Relaxed structures: VS3

Shear strain was applied to VS3 between [100] and [010]. The strain is the decrease of the right angle between them, in hundredths of a radian. Only the atoms relaxed in the strained cells.

VS3 (P-1), spin-polarized, relaxed in rVV10:
{"group": "P-1", "cell": {"a": 3.36, "b": 4.915, "c": 9.196, "alpha": 75.65, "beta": 89.96, "gamma": 89.94}, "sites": [["S", "2i", 0.2493, 0.3058, 0.8219], ["S", "2i", 0.2498, 0.8952, 0.82], ["S", "2i", 0.25, 0.2715, 0.4538], ["V", "2i", 0.2502, 0.8193, 0.3499]]}

VS3 (P-1), spin-polarized, relaxed in HSE06+D3(BJ):
{"group": "P-1", "cell": {"a": 5.776, "b": 5.788, "c": 9.187, "alpha": 96.1, "beta": 107.64, "gamma": 110.41}, "sites": [["S", "2i", 0.0557, 0.0161, 0.8215], ["S", "2i", 0.1475, 0.7723, 0.1689], ["S", "2i", 0.2202, 0.4821, 0.4523], ["S", "2i", 0.2798, 0.0179, 0.5478], ["S", "2i", 0.3526, 0.7277, 0.8311], ["S", "2i", 0.4443, 0.4839, 0.1785], ["V", "2i", 0.0946, 0.3089, 0.654], ["V", "2i", 0.4051, 0.1908, 0.346]]}

VS3 (P-1), +1.5% shear strain between [100] and [010], spin-polarized, relaxed in rVV10:
{"group": "P-1", "cell": {"a": 5.909, "b": 5.999, "c": 9.283, "alpha": 76.58, "beta": 76.65, "gamma": 68.71}, "sites": [["S", "2i", 0.0589, 0.8156, 0.8213], ["S", "2i", 0.2289, 0.4847, 0.1796], ["S", "2i", 0.2378, 0.4878, 0.5463], ["S", "2i", 0.2621, 0.0121, 0.4539], ["S", "2i", 0.2712, 0.0155, 0.8199], ["S", "2i", 0.4412, 0.6846, 0.1781], ["V", "2i", 0.0404, 0.7896, 0.3499], ["V", "2i", 0.4603, 0.7099, 0.6501]]}

VS3 (P-1), +1.5% shear strain between [100] and [010], spin-polarized, relaxed in r2SCAN+D3(BJ):
{"group": "P-1", "cell": {"a": 5.834, "b": 5.928, "c": 9.413, "alpha": 95.92, "beta": 107.25, "gamma": 110.92}, "sites": [["S", "2i", 0.0541, 0.0196, 0.8188], ["S", "2i", 0.1533, 0.7786, 0.1747], ["S", "2i", 0.2209, 0.4826, 0.4535], ["S", "2i", 0.2791, 0.0174, 0.5466], ["S", "2i", 0.3467, 0.7214, 0.8253], ["S", "2i", 0.4459, 0.4804, 0.1812], ["V", "2i", 0.0927, 0.3074, 0.651], ["V", "2i", 0.407, 0.1923, 0.349]]}

VS3 (P-1), +1.5% shear strain between [100] and [010], spin-polarized, relaxed in HSE06+D3(BJ):
{"group": "P-1", "cell": {"a": 5.734, "b": 5.829, "c": 9.182, "alpha": 96.24, "beta": 107.43, "gamma": 110.38}, "sites": [["S", "2i", 0.058, 0.0184, 0.8211], ["S", "2i", 0.1508, 0.7756, 0.169], ["S", "2i", 0.2201, 0.4821, 0.4522], ["S", "2i", 0.2798, 0.0179, 0.5477], ["S", "2i", 0.3492, 0.7244, 0.8311], ["S", "2i", 0.442, 0.4817, 0.1789], ["V", "2i", 0.0945, 0.3091, 0.6539], ["V", "2i", 0.4059, 0.1913, 0.3461]]}

VS3 (P-1), +3% shear strain between [100] and [010], spin-polarized, relaxed in rVV10:
{"group": "P-1", "cell": {"a": 5.868, "b": 6.041, "c": 9.283, "alpha": 76.53, "beta": 76.69, "gamma": 68.71}, "sites": [["S", "2i", 0.0559, 0.8185, 0.8214], ["S", "2i", 0.2259, 0.4876, 0.1795], ["S", "2i", 0.2378, 0.4878, 0.5463], ["S", "2i", 0.2621, 0.0121, 0.454], ["S", "2i", 0.2741, 0.0126, 0.8199], ["S", "2i", 0.4442, 0.6817, 0.1781], ["V", "2i", 0.0405, 0.7896, 0.3498], ["V", "2i", 0.4603, 0.7098, 0.6502]]}

VS3 (P-1), +3% shear strain between [100] and [010], spin-polarized, relaxed in r2SCAN+D3(BJ):
{"group": "P-1", "cell": {"a": 5.793, "b": 5.97, "c": 9.404, "alpha": 96.04, "beta": 107.03, "gamma": 110.93}, "sites": [["S", "2i", 0.0566, 0.0221, 0.819], ["S", "2i", 0.1566, 0.7818, 0.1747], ["S", "2i", 0.221, 0.4826, 0.4535], ["S", "2i", 0.279, 0.0174, 0.5466], ["S", "2i", 0.3433, 0.7182, 0.8252], ["S", "2i", 0.4434, 0.4779, 0.1811], ["V", "2i", 0.0925, 0.3072, 0.651], ["V", "2i", 0.4072, 0.1926, 0.349]]}

VS3 (P-1), +3% shear strain between [100] and [010], spin-polarized, relaxed in HSE06+D3(BJ):
{"group": "P-1", "cell": {"a": 5.694, "b": 5.87, "c": 9.173, "alpha": 96.36, "beta": 107.22, "gamma": 110.38}, "sites": [["S", "2i", 0.0605, 0.0208, 0.8213], ["S", "2i", 0.1542, 0.7788, 0.1691], ["S", "2i", 0.2201, 0.4821, 0.4522], ["S", "2i", 0.2797, 0.0178, 0.5477], ["S", "2i", 0.3458, 0.7212, 0.831], ["S", "2i", 0.4395, 0.4793, 0.1787], ["V", "2i", 0.0944, 0.3089, 0.6539], ["V", "2i", 0.4062, 0.1917, 0.3461]]}

VS3 (P-1), +4.5% shear strain between [100] and [010], spin-polarized, relaxed in rVV10:
{"group": "P-1", "cell": {"a": 3.361, "b": 4.917, "c": 9.205, "alpha": 75.45, "beta": 89.31, "gamma": 87.36}, "sites": [["S", "2i", 0.2316, 0.3043, 0.8217], ["S", "2i", 0.2499, 0.2717, 0.454], ["S", "2i", 0.2673, 0.8931, 0.8205], ["V", "2i", 0.2503, 0.8204, 0.3497]]}

VS3 (P-1), +4.5% shear strain between [100] and [010], spin-polarized, relaxed in r2SCAN+D3(BJ):
{"group": "P-1", "cell": {"a": 5.752, "b": 6.011, "c": 9.395, "alpha": 96.16, "beta": 106.82, "gamma": 110.94}, "sites": [["S", "2i", 0.0589, 0.0242, 0.8188], ["S", "2i", 0.1598, 0.785, 0.1747], ["S", "2i", 0.221, 0.4827, 0.4535], ["S", "2i", 0.279, 0.0173, 0.5464], ["S", "2i", 0.3403, 0.715, 0.8254], ["S", "2i", 0.4408, 0.4757, 0.1809], ["V", "2i", 0.0927, 0.3072, 0.6511], ["V", "2i", 0.4076, 0.1931, 0.3488]]}

VS3 (P-1), +4.5% shear strain between [100] and [010], spin-polarized, relaxed in HSE06+D3(BJ):
{"group": "P-1", "cell": {"a": 5.653, "b": 5.911, "c": 9.165, "alpha": 96.48, "beta": 107.0, "gamma": 110.39}, "sites": [["S", "2i", 0.0632, 0.0233, 0.8218], ["S", "2i", 0.1576, 0.782, 0.1693], ["S", "2i", 0.2203, 0.4821, 0.4524], ["S", "2i", 0.2797, 0.0179, 0.5476], ["S", "2i", 0.3423, 0.7181, 0.8307], ["S", "2i", 0.437, 0.4767, 0.1783], ["V", "2i", 0.0941, 0.3082, 0.654], ["V", "2i", 0.4059, 0.1918, 0.346]]}
